Relaxed structures: Ru4FeGa5

Films of Ru4FeGa5 were cut with (110) or (101) faces. Each has the bulk's composition, and bare surfaces. Indices refer to the conventional cell of the ordered crystal (P4/mmm). On the cubic axes of the simpler crystal in which Fe and Ru aren't told apart, (110) is of the type {110} and (101) is of the type {510}. The in-plane lattice was held at the bulk's, and all atoms relaxed.

The (101) surface of Ru4FeGa5 (P4/mmm), 11.7 Å film, spin-polarized, relaxed in PBEsol:
40
Lattice="15.0275 0 0 0 2.9789 0 0 0 24.1289" pbc="T T F"
Ru 8.845 0 6.732
Ga 0.742 1.489 6.663
Ga 3.904 1.489 7.229
Ru 11.671 0 7.313
Fe 14.098 0 7.603
Ga 6.985 1.489 7.576
Ru 2.115 0 8.135
Ga 9.907 1.489 8.402
Ru 5.215 0 8.716
Ga 12.731 1.489 9.029
Ga 0.43 1.489 9.419
Ru 8.085 0 9.463
Ga 3.413 1.489 9.96
Ru 11.018 0 10.15
Fe 13.86 0 10.622
Ga 6.329 1.489 10.578
Ru 1.642 0 11.127
Ga 9.225 1.489 11.254
Ru 4.591 0 11.737
Ga 12.198 1.489 11.843
Ga 14.905 1.489 12.286
Ru 7.484 0 12.392
Ga 2.85 1.489 12.875
Ru 10.433 0 13.002
Fe 13.242 0 13.507
Ga 5.746 1.489 13.551
Ru 1.057 0 13.978
Ga 8.661 1.489 14.169
Ru 3.99 0 14.666
Ga 11.645 1.489 14.71
Ga 14.371 1.489 15.099
Ru 6.86 0 15.413
Ga 2.168 1.489 15.727
Ru 9.96 0 15.994
Fe 13.004 0 16.526
Ga 5.09 1.489 16.553
Ru 0.404 0 16.816
Ga 8.171 1.489 16.9
Ru 3.23 0 17.397
Ga 11.333 1.489 17.466
